Relaxed structures: AlB4N5

A uniaxial stress strained AlB4N5 along [110]. Positive strain is tensile. Indices refer to the conventional cell of the ordered crystal (I-4m2). On the cubic axes of the simpler crystal in which B and Al aren't told apart, [110] is of the type <100>. The atoms and the rest of the lattice relaxed, so that the only stress is the imposed one.

AlB4N5 (I-4m2), -2% uniaxial strain along [110], relaxed in r2SCAN (VASP):
{"group": "F222", "cell": {"a": 3.668, "b": 3.764, "c": 19.232}, "sites": [["Al", "4a", 0, 0, 0], ["B", "8g", 0, 0, 0.2036], ["B", "8g", 0, 0, 0.3896], ["N", "4c", 0.25, 0.25, 0.25], ["N", "8h", 0.25, 0.25, 0.0644], ["N", "8h", 0.25, 0.25, 0.6572]]}

AlB4N5 (I-4m2), -2% uniaxial strain along [110], relaxed in PBEsol (VASP):
{"group": "F222", "cell": {"a": 3.661, "b": 3.758, "c": 19.244}, "sites": [["Al", "4a", 0, 0, 0], ["B", "8g", 0, 0, 0.2037], ["B", "8g", 0, 0, 0.3892], ["N", "4c", 0.25, 0.25, 0.25], ["N", "8h", 0.25, 0.25, 0.0651], ["N", "8h", 0.25, 0.25, 0.6575]]}

AlB4N5 (I-4m2), -1% uniaxial strain along [110], relaxed in r2SCAN (VASP):
{"group": "F222", "cell": {"a": 3.705, "b": 3.753, "c": 19.194}, "sites": [["Al", "4a", 0, 0, 0], ["B", "8g", 0, 0, 0.2036], ["B", "8g", 0, 0, 0.3896], ["N", "4c", 0.25, 0.25, 0.25], ["N", "8h", 0.25, 0.25, 0.0644], ["N", "8h", 0.25, 0.25, 0.6572]]}

AlB4N5 (I-4m2), -1% uniaxial strain along [110], relaxed in PBEsol (VASP):
{"group": "F222", "cell": {"a": 3.698, "b": 3.747, "c": 19.205}, "sites": [["Al", "4a", 0, 0, 0], ["B", "8g", 0, 0, 0.2037], ["B", "8g", 0, 0, 0.3892], ["N", "4c", 0.25, 0.25, 0.25], ["N", "8h", 0.25, 0.25, 0.0651], ["N", "8h", 0.25, 0.25, 0.6575]]}

AlB4N5 (I-4m2), +1% uniaxial strain along [110], relaxed in r2SCAN (VASP):
{"group": "F222", "cell": {"a": 3.733, "b": 3.78, "c": 19.126}, "sites": [["Al", "4a", 0, 0, 0], ["B", "8g", 0, 0, 0.2036], ["B", "8g", 0, 0, 0.3896], ["N", "4d", 0.25, 0.25, 0.75], ["N", "8h", 0.25, 0.25, 0.1572], ["N", "8h", 0.25, 0.25, 0.5644]]}

AlB4N5 (I-4m2), +1% uniaxial strain along [110], relaxed in PBEsol (VASP):
{"group": "F222", "cell": {"a": 3.725, "b": 3.773, "c": 19.135}, "sites": [["Al", "4a", 0, 0, 0], ["B", "8g", 0, 0, 0.2037], ["B", "8g", 0, 0, 0.3892], ["N", "4d", 0.25, 0.25, 0.75], ["N", "8h", 0.25, 0.25, 0.1575], ["N", "8h", 0.25, 0.25, 0.5651]]}

AlB4N5 (I-4m2), +2% uniaxial strain along [110], relaxed in r2SCAN (VASP):
{"group": "F222", "cell": {"a": 3.723, "b": 3.817, "c": 19.095}, "sites": [["Al", "4a", 0, 0, 0], ["B", "8g", 0, 0, 0.2036], ["B", "8g", 0, 0, 0.3896], ["N", "4d", 0.25, 0.25, 0.75], ["N", "8h", 0.25, 0.25, 0.1572], ["N", "8h", 0.25, 0.25, 0.5643]]}

AlB4N5 (I-4m2), +2% uniaxial strain along [110], relaxed in PBEsol (VASP):
{"group": "F222", "cell": {"a": 3.715, "b": 3.81, "c": 19.104}, "sites": [["Al", "4a", 0, 0, 0], ["B", "8g", 0, 0, 0.2037], ["B", "8g", 0, 0, 0.3892], ["N", "4d", 0.25, 0.25, 0.75], ["N", "8h", 0.25, 0.25, 0.1575], ["N", "8h", 0.25, 0.25, 0.5651]]}

AlB4N5 (I-4m2), +2% uniaxial strain along [110], other dimensions held, relaxed in r2SCAN (VASP):
{"group": "F222", "cell": {"a": 3.743, "b": 3.817, "c": 19.159}, "sites": [["Al", "4a", 0, 0, 0], ["B", "8g", 0, 0, 0.2036], ["B", "8g", 0, 0, 0.3897], ["N", "4d", 0.25, 0.25, 0.75], ["N", "8h", 0.25, 0.25, 0.1572], ["N", "8h", 0.25, 0.25, 0.5643]]}

AlB4N5 (I-4m2), +2% uniaxial strain along [110], other dimensions held, relaxed in PBEsol (VASP):
{"group": "F222", "cell": {"a": 3.736, "b": 3.81, "c": 19.169}, "sites": [["Al", "4a", 0, 0, 0], ["B", "8g", 0, 0, 0.2037], ["B", "8g", 0, 0, 0.3893], ["N", "4d", 0.25, 0.25, 0.75], ["N", "8h", 0.25, 0.25, 0.1575], ["N", "8h", 0.25, 0.25, 0.565]]}
